Relaxed structures: C18Br6

Hydrostatic pressure was applied to C18Br6. The atoms and the lattice relaxed at each pressure.

C18Br6 (Fdd2), relaxed in r2SCAN+D3(BJ) (our DFT code):
{"group": "Fdd2", "cell": {"a": 13.625, "b": 21.736, "c": 12.54}, "sites": [["Br", "16b", 0.0015, 0.2679, 0.9249], ["Br", "16b", 0.0101, 0.1926, 0.1573], ["Br", "16b", 0.0106, 0.4231, 0.85], ["C", "16b", 0.0004, 0.1808, 0.9296], ["C", "16b", 0.0011, 0.0304, 0.0373], ["C", "16b", 0.0013, 0.3486, 0.3334], ["C", "16b", 0.0017, 0.3747, 0.2462], ["C", "16b", 0.0021, 0.0869, 0.0325], ["C", "16b", 0.003, 0.4047, 0.1545], ["C", "16b", 0.003, 0.1496, 0.026], ["C", "16b", 0.0032, 0.4682, 0.9792], ["C", "16b", 0.004, 0.4345, 0.0711]]}

C18Br6 (Fdd2), relaxed in rVV10 (our DFT code):
{"group": "Fdd2", "cell": {"a": 13.494, "b": 21.724, "c": 12.541}, "sites": [["Br", "16b", 0.001, 0.2706, 0.9261], ["Br", "16b", 0.0094, 0.1941, 0.1606], ["Br", "16b", 0.0109, 0.4223, 0.8462], ["C", "16b", 0.0001, 0.318, 0.4303], ["C", "16b", 0.0008, 0.0306, 0.0389], ["C", "16b", 0.0015, 0.3471, 0.3332], ["C", "16b", 0.0015, 0.3734, 0.2455], ["C", "16b", 0.0015, 0.0876, 0.034], ["C", "16b", 0.0024, 0.1505, 0.027], ["C", "16b", 0.0026, 0.4036, 0.1534], ["C", "16b", 0.0032, 0.468, 0.9776], ["C", "16b", 0.0038, 0.4338, 0.0694]]}

C18Br6 (Fdd2), relaxed in vdW-DF2 (VASP):
{"group": "Fdd2", "cell": {"a": 14.021, "b": 22.118, "c": 12.761}, "sites": [["Br", "16b", 0.0005, 0.2672, 0.9241], ["Br", "16b", 0.0101, 0.1911, 0.1566], ["Br", "16b", 0.0115, 0.4229, 0.8526], ["C", "16b", 0.0004, 0.1787, 0.9281], ["C", "16b", 0.001, 0.3494, 0.3323], ["C", "16b", 0.001, 0.03, 0.0354], ["C", "16b", 0.0013, 0.375, 0.2462], ["C", "16b", 0.0023, 0.0859, 0.0305], ["C", "16b", 0.0025, 0.4048, 0.1557], ["C", "16b", 0.0031, 0.1477, 0.0231], ["C", "16b", 0.0032, 0.4686, 0.9838], ["C", "16b", 0.0038, 0.4345, 0.0736]]}

C18Br6 (Fdd2), relaxed in r2SCAN+D3(BJ)-ATM (our DFT code):
{"group": "Fdd2", "cell": {"a": 13.695, "b": 21.787, "c": 12.561}, "sites": [["Br", "16b", 0.0015, 0.2673, 0.9246], ["Br", "16b", 0.01, 0.1922, 0.1568], ["Br", "16b", 0.0105, 0.4232, 0.8507], ["C", "16b", 0.0003, 0.1803, 0.9294], ["C", "16b", 0.001, 0.0303, 0.037], ["C", "16b", 0.0014, 0.349, 0.3333], ["C", "16b", 0.0018, 0.375, 0.2464], ["C", "16b", 0.002, 0.0867, 0.0322], ["C", "16b", 0.003, 0.1493, 0.0257], ["C", "16b", 0.0031, 0.405, 0.1548], ["C", "16b", 0.0032, 0.4682, 0.9796], ["C", "16b", 0.004, 0.4346, 0.0714]]}

C18Br6 (Fdd2), relaxed in HSE06+D3(BJ) (our DFT code):
{"group": "Fdd2", "cell": {"a": 13.673, "b": 21.692, "c": 12.502}, "sites": [["Br", "16b", 0.0009, 0.2678, 0.9255], ["Br", "16b", 0.0094, 0.1925, 0.1571], ["Br", "16b", 0.0107, 0.4234, 0.85], ["C", "16b", 0.0002, 0.1813, 0.9306], ["C", "16b", 0.0009, 0.0307, 0.0364], ["C", "16b", 0.0013, 0.3487, 0.3335], ["C", "16b", 0.0016, 0.3749, 0.2471], ["C", "16b", 0.002, 0.0869, 0.032], ["C", "16b", 0.0028, 0.4053, 0.1544], ["C", "16b", 0.0029, 0.1503, 0.0261], ["C", "16b", 0.0032, 0.4685, 0.978], ["C", "16b", 0.004, 0.4347, 0.0712]]}

C18Br6 (Fdd2), relaxed in LDA (CP2K):
{"group": "Fdd2", "cell": {"a": 13.043, "b": 21.432, "c": 12.357}, "sites": [["Br", "16b", 0.0022, 0.2719, 0.9276], ["Br", "16b", 0.0095, 0.1956, 0.1622], ["Br", "16b", 0.0098, 0.4224, 0.8427], ["C", "16b", 0.0003, 0.183, 0.9311], ["C", "16b", 0.0007, 0.0307, 0.041], ["C", "16b", 0.0014, 0.3462, 0.3337], ["C", "16b", 0.0016, 0.0883, 0.0357], ["C", "16b", 0.0017, 0.3727, 0.2448], ["C", "16b", 0.0025, 0.1514, 0.0287], ["C", "16b", 0.0027, 0.403, 0.1522], ["C", "16b", 0.003, 0.4677, 0.975], ["C", "16b", 0.0037, 0.4335, 0.0673]]}

C18Br6 (Fdd2), at 1.5 GPa, relaxed in r2SCAN+D3(BJ) (our DFT code):
{"group": "Fdd2", "cell": {"a": 12.818, "b": 21.291, "c": 12.333}, "sites": [["Br", "16b", 0.0032, 0.2721, 0.9264], ["Br", "16b", 0.011, 0.4223, 0.8418], ["Br", "16b", 0.0134, 0.1973, 0.1613], ["C", "16b", 0, 0.3467, 0.3339], ["C", "16b", 0.0003, 0.1269, 0.7452], ["C", "16b", 0.0014, 0.1835, 0.9313], ["C", "16b", 0.0014, 0.4034, 0.1518], ["C", "16b", 0.0017, 0.031, 0.0433], ["C", "16b", 0.003, 0.0886, 0.0376], ["C", "16b", 0.0033, 0.4675, 0.9732], ["C", "16b", 0.0033, 0.4332, 0.0665], ["C", "16b", 0.0044, 0.1524, 0.0296]]}

C18Br6 (Fdd2), at 1.5 GPa, relaxed in rVV10 (our DFT code):
{"group": "Fdd2", "cell": {"a": 12.785, "b": 21.342, "c": 12.365}, "sites": [["Br", "16b", 0.0032, 0.2742, 0.9275], ["Br", "16b", 0.0112, 0.4217, 0.8392], ["Br", "16b", 0.0133, 0.1982, 0.1637], ["C", "16b", 0.0001, 0.3455, 0.3337], ["C", "16b", 0.0004, 0.1279, 0.7447], ["C", "16b", 0.0011, 0.4025, 0.1511], ["C", "16b", 0.0012, 0.1843, 0.9317], ["C", "16b", 0.0014, 0.0311, 0.044], ["C", "16b", 0.0026, 0.089, 0.0383], ["C", "16b", 0.0032, 0.4675, 0.9725], ["C", "16b", 0.0032, 0.4327, 0.0655], ["C", "16b", 0.0041, 0.1529, 0.0301]]}

C18Br6 (Fdd2), at 1.5 GPa, relaxed in vdW-DF2 (VASP):
{"group": "Fdd2", "cell": {"a": 13.192, "b": 21.66, "c": 12.535}, "sites": [["Br", "16b", 0.0022, 0.2715, 0.926], ["Br", "16b", 0.0119, 0.4221, 0.844], ["Br", "16b", 0.0135, 0.1958, 0.1609], ["C", "16b", 0.0002, 0.1526, 0.8328], ["C", "16b", 0.0005, 0.1265, 0.7451], ["C", "16b", 0.0011, 0.4035, 0.1528], ["C", "16b", 0.0013, 0.1815, 0.93], ["C", "16b", 0.0016, 0.0306, 0.0413], ["C", "16b", 0.0032, 0.4333, 0.0689], ["C", "16b", 0.0032, 0.468, 0.9776], ["C", "16b", 0.0032, 0.0875, 0.0357], ["C", "16b", 0.0043, 0.1505, 0.0269]]}

C18Br6 (Fdd2), at 1.5 GPa, relaxed in r2SCAN+D3(BJ)-ATM (our DFT code):
{"group": "Fdd2", "cell": {"a": 12.862, "b": 21.319, "c": 12.344}, "sites": [["Br", "16b", 0.0031, 0.2719, 0.9263], ["Br", "16b", 0.011, 0.4223, 0.8422], ["Br", "16b", 0.0132, 0.197, 0.1611], ["C", "16b", 0.0001, 0.3469, 0.3339], ["C", "16b", 0.0002, 0.1268, 0.7453], ["C", "16b", 0.0013, 0.1833, 0.9312], ["C", "16b", 0.0016, 0.4034, 0.1519], ["C", "16b", 0.0016, 0.0309, 0.043], ["C", "16b", 0.0029, 0.0885, 0.0373], ["C", "16b", 0.0033, 0.4676, 0.9735], ["C", "16b", 0.0034, 0.4333, 0.0667], ["C", "16b", 0.0043, 0.1522, 0.0294]]}

C18Br6 (Fdd2), at 1.5 GPa, relaxed in HSE06+D3(BJ) (our DFT code):
{"group": "Fdd2", "cell": {"a": 12.832, "b": 21.227, "c": 12.285}, "sites": [["Br", "16b", 0.0025, 0.2724, 0.9272], ["Br", "16b", 0.011, 0.4223, 0.8415], ["Br", "16b", 0.0128, 0.1972, 0.1616], ["C", "16b", 0.0001, 0.1535, 0.8341], ["C", "16b", 0.0005, 0.1269, 0.7461], ["C", "16b", 0.0012, 0.4038, 0.1516], ["C", "16b", 0.0015, 0.1843, 0.9325], ["C", "16b", 0.0016, 0.0313, 0.0421], ["C", "16b", 0.0032, 0.0887, 0.0369], ["C", "16b", 0.0032, 0.4678, 0.9719], ["C", "16b", 0.0033, 0.4334, 0.0666], ["C", "16b", 0.0045, 0.1532, 0.0299]]}

C18Br6 (Fdd2), at 1.5 GPa, relaxed in LDA (CP2K):
{"group": "Fdd2", "cell": {"a": 12.383, "b": 21.07, "c": 12.195}, "sites": [["Br", "16b", 0.0043, 0.2753, 0.9291], ["Br", "16b", 0.0102, 0.4219, 0.8361], ["Br", "16b", 0.0132, 0.1995, 0.1651], ["C", "16b", 0.0001, 0.1555, 0.8341], ["C", "16b", 0.0004, 0.1287, 0.7439], ["C", "16b", 0.0011, 0.4018, 0.1499], ["C", "16b", 0.0014, 0.0312, 0.046], ["C", "16b", 0.0016, 0.1853, 0.9324], ["C", "16b", 0.0028, 0.0896, 0.0398], ["C", "16b", 0.003, 0.4672, 0.9703], ["C", "16b", 0.0031, 0.4324, 0.0637], ["C", "16b", 0.0043, 0.1537, 0.0315]]}

C18Br6 (Fdd2), at 3 GPa, relaxed in r2SCAN+D3(BJ) (our DFT code):
{"group": "Fdd2", "cell": {"a": 12.38, "b": 20.997, "c": 12.21}, "sites": [["Br", "16b", 0.0045, 0.2747, 0.9272], ["Br", "16b", 0.0107, 0.4218, 0.8366], ["Br", "16b", 0.0164, 0.2006, 0.1633], ["C", "16b", 0.0004, 0.4026, 0.1501], ["C", "16b", 0.0009, 0.1542, 0.8343], ["C", "16b", 0.0017, 0.1276, 0.7447], ["C", "16b", 0.0022, 0.0313, 0.0475], ["C", "16b", 0.0023, 0.1851, 0.9323], ["C", "16b", 0.0028, 0.4324, 0.0636], ["C", "16b", 0.0031, 0.4671, 0.9695], ["C", "16b", 0.0039, 0.0897, 0.0411], ["C", "16b", 0.0057, 0.1542, 0.0319]]}

C18Br6 (Fdd2), at 3 GPa, relaxed in rVV10 (our DFT code):
{"group": "Fdd2", "cell": {"a": 12.371, "b": 21.071, "c": 12.254}, "sites": [["Br", "16b", 0.0047, 0.2763, 0.9281], ["Br", "16b", 0.0108, 0.4214, 0.8344], ["Br", "16b", 0.0166, 0.2013, 0.1652], ["C", "16b", 0.0001, 0.402, 0.1496], ["C", "16b", 0.0008, 0.1552, 0.8342], ["C", "16b", 0.0018, 0.1284, 0.7442], ["C", "16b", 0.0019, 0.0314, 0.048], ["C", "16b", 0.0023, 0.1857, 0.9326], ["C", "16b", 0.0027, 0.432, 0.0628], ["C", "16b", 0.003, 0.4671, 0.9691], ["C", "16b", 0.0037, 0.09, 0.0417], ["C", "16b", 0.0055, 0.1545, 0.0321]]}

C18Br6 (Fdd2), at 3 GPa, relaxed in vdW-DF2 (VASP):
{"group": "Fdd2", "cell": {"a": 12.728, "b": 21.354, "c": 12.403}, "sites": [["Br", "16b", 0.0036, 0.274, 0.9269], ["Br", "16b", 0.0115, 0.4217, 0.8386], ["Br", "16b", 0.0166, 0.1992, 0.1628], ["C", "16b", 0.0002, 0.4028, 0.1511], ["C", "16b", 0.0011, 0.1534, 0.8333], ["C", "16b", 0.0018, 0.1272, 0.7446], ["C", "16b", 0.0021, 0.031, 0.0455], ["C", "16b", 0.0022, 0.1831, 0.9311], ["C", "16b", 0.0027, 0.4325, 0.0659], ["C", "16b", 0.0031, 0.4675, 0.9736], ["C", "16b", 0.0041, 0.0886, 0.0393], ["C", "16b", 0.0056, 0.1523, 0.0293]]}

C18Br6 (Fdd2), at 3 GPa, relaxed in r2SCAN+D3(BJ)-ATM (our DFT code):
{"group": "Fdd2", "cell": {"a": 12.415, "b": 21.021, "c": 12.219}, "sites": [["Br", "16b", 0.0044, 0.2745, 0.9271], ["Br", "16b", 0.0107, 0.4219, 0.837], ["Br", "16b", 0.0161, 0.2003, 0.1631], ["C", "16b", 0.0005, 0.4027, 0.1502], ["C", "16b", 0.0008, 0.1541, 0.8343], ["C", "16b", 0.0016, 0.1276, 0.7447], ["C", "16b", 0.0021, 0.0313, 0.0472], ["C", "16b", 0.0022, 0.185, 0.9322], ["C", "16b", 0.0028, 0.4325, 0.0638], ["C", "16b", 0.0031, 0.4672, 0.9698], ["C", "16b", 0.0038, 0.0896, 0.0408], ["C", "16b", 0.0056, 0.154, 0.0317]]}

C18Br6 (Fdd2), at 3 GPa, relaxed in HSE06+D3(BJ) (our DFT code):
{"group": "Fdd2", "cell": {"a": 12.374, "b": 20.934, "c": 12.16}, "sites": [["Br", "16b", 0.0038, 0.2749, 0.9279], ["Br", "16b", 0.0102, 0.4218, 0.8363], ["Br", "16b", 0.0159, 0.2005, 0.1637], ["C", "16b", 0.0001, 0.0969, 0.6499], ["C", "16b", 0.0014, 0.1544, 0.8345], ["C", "16b", 0.0021, 0.1276, 0.7456], ["C", "16b", 0.0023, 0.0317, 0.0464], ["C", "16b", 0.0026, 0.4327, 0.0636], ["C", "16b", 0.0028, 0.1859, 0.9334], ["C", "16b", 0.003, 0.4674, 0.968], ["C", "16b", 0.0045, 0.0897, 0.0405], ["C", "16b", 0.0063, 0.155, 0.0322]]}

C18Br6 (Fdd2), at 3 GPa, relaxed in LDA (CP2K):
{"group": "Fdd2", "cell": {"a": 12.002, "b": 20.812, "c": 12.091}, "sites": [["Br", "16b", 0.0058, 0.2225, 0.5701], ["Br", "16b", 0.0099, 0.0783, 0.6684], ["Br", "16b", 0.0162, 0.2975, 0.3334], ["C", "16b", 0.0002, 0.099, 0.3515], ["C", "16b", 0.0009, 0.3437, 0.6655], ["C", "16b", 0.0016, 0.3705, 0.7566], ["C", "16b", 0.0018, 0.4685, 0.4503], ["C", "16b", 0.0026, 0.3132, 0.5667], ["C", "16b", 0.0027, 0.0683, 0.4389], ["C", "16b", 0.0028, 0.0332, 0.5328], ["C", "16b", 0.0038, 0.4094, 0.4572], ["C", "16b", 0.0055, 0.3447, 0.4665]]}

C18Br6 (Fdd2), at 4.5 GPa, relaxed in r2SCAN+D3(BJ) (our DFT code):
{"group": "Fdd2", "cell": {"a": 12.07, "b": 20.762, "c": 12.123}, "sites": [["Br", "16b", 0.0056, 0.2234, 0.5725], ["Br", "16b", 0.0105, 0.0784, 0.6673], ["Br", "16b", 0.0189, 0.2966, 0.3357], ["C", "16b", 0.0001, 0.4021, 0.8511], ["C", "16b", 0.0013, 0.3453, 0.6652], ["C", "16b", 0.0025, 0.372, 0.7556], ["C", "16b", 0.0025, 0.0682, 0.4386], ["C", "16b", 0.0026, 0.4684, 0.4492], ["C", "16b", 0.0029, 0.3137, 0.567], ["C", "16b", 0.0031, 0.0332, 0.5333], ["C", "16b", 0.0045, 0.4095, 0.4561], ["C", "16b", 0.0067, 0.3444, 0.4664]]}

C18Br6 (Fdd2), at 4.5 GPa, relaxed in rVV10 (our DFT code):
{"group": "Fdd2", "cell": {"a": 12.072, "b": 20.842, "c": 12.175}, "sites": [["Br", "16b", 0.0058, 0.222, 0.5718], ["Br", "16b", 0.0104, 0.0788, 0.6693], ["Br", "16b", 0.0196, 0.2958, 0.3341], ["C", "16b", 0.0005, 0.4016, 0.8515], ["C", "16b", 0.0015, 0.3446, 0.6654], ["C", "16b", 0.0023, 0.0686, 0.4394], ["C", "16b", 0.0024, 0.4683, 0.4485], ["C", "16b", 0.0028, 0.3715, 0.756], ["C", "16b", 0.0029, 0.0333, 0.5336], ["C", "16b", 0.0032, 0.3133, 0.5668], ["C", "16b", 0.0046, 0.4092, 0.4554], ["C", "16b", 0.0068, 0.3441, 0.4662]]}

C18Br6 (Fdd2), at 4.5 GPa, relaxed in vdW-DF2 (VASP):
{"group": "Fdd2", "cell": {"a": 12.397, "b": 21.107, "c": 12.31}, "sites": [["Br", "16b", 0.0047, 0.2758, 0.9271], ["Br", "16b", 0.0108, 0.4215, 0.8345], ["Br", "16b", 0.0196, 0.2022, 0.1638], ["C", "16b", 0.0007, 0.0976, 0.6499], ["C", "16b", 0.0019, 0.1538, 0.8338], ["C", "16b", 0.0021, 0.4319, 0.0635], ["C", "16b", 0.0026, 0.0313, 0.0492], ["C", "16b", 0.0028, 0.4672, 0.9706], ["C", "16b", 0.003, 0.1275, 0.7444], ["C", "16b", 0.0031, 0.1842, 0.9318], ["C", "16b", 0.005, 0.0895, 0.0423], ["C", "16b", 0.0069, 0.1537, 0.0311]]}

C18Br6 (Fdd2), at 4.5 GPa, relaxed in r2SCAN+D3(BJ)-ATM (our DFT code):
{"group": "Fdd2", "cell": {"a": 12.101, "b": 20.783, "c": 12.132}, "sites": [["Br", "16b", 0.0055, 0.2236, 0.5726], ["Br", "16b", 0.0103, 0.0784, 0.667], ["Br", "16b", 0.0188, 0.2969, 0.3358], ["C", "16b", 0.0001, 0.4022, 0.851], ["C", "16b", 0.0014, 0.3454, 0.6653], ["C", "16b", 0.0025, 0.0682, 0.4385], ["C", "16b", 0.0026, 0.3721, 0.7556], ["C", "16b", 0.0026, 0.4684, 0.4493], ["C", "16b", 0.003, 0.3138, 0.5671], ["C", "16b", 0.003, 0.0332, 0.533], ["C", "16b", 0.0045, 0.4095, 0.4563], ["C", "16b", 0.0068, 0.3445, 0.4666]]}

C18Br6 (Fdd2), at 4.5 GPa, relaxed in HSE06+D3(BJ) (our DFT code):
{"group": "Fdd2", "cell": {"a": 12.052, "b": 20.7, "c": 12.07}, "sites": [["Br", "16b", 0.0047, 0.2231, 0.5718], ["Br", "16b", 0.0098, 0.0785, 0.6676], ["Br", "16b", 0.0186, 0.2967, 0.3351], ["C", "16b", 0.0007, 0.4027, 0.8513], ["C", "16b", 0.002, 0.3451, 0.6651], ["C", "16b", 0.0023, 0.0679, 0.4386], ["C", "16b", 0.0027, 0.468, 0.4502], ["C", "16b", 0.0029, 0.033, 0.5348], ["C", "16b", 0.0031, 0.3721, 0.7547], ["C", "16b", 0.0036, 0.3129, 0.5659], ["C", "16b", 0.0055, 0.4094, 0.4567], ["C", "16b", 0.0076, 0.3435, 0.4661]]}

C18Br6 (Fdd2), at 4.5 GPa, relaxed in LDA (CP2K):
{"group": "Fdd2", "cell": {"a": 11.726, "b": 20.593, "c": 12.014}, "sites": [["Br", "16b", 0.0067, 0.2208, 0.5698], ["Br", "16b", 0.0091, 0.0784, 0.6721], ["Br", "16b", 0.0193, 0.2948, 0.3327], ["C", "16b", 0.0009, 0.4006, 0.8527], ["C", "16b", 0.002, 0.3433, 0.6651], ["C", "16b", 0.0021, 0.0689, 0.441], ["C", "16b", 0.0024, 0.4682, 0.4468], ["C", "16b", 0.0025, 0.0335, 0.5354], ["C", "16b", 0.0029, 0.3702, 0.7569], ["C", "16b", 0.0038, 0.3122, 0.5661], ["C", "16b", 0.0051, 0.4086, 0.4544], ["C", "16b", 0.0072, 0.3434, 0.4649]]}
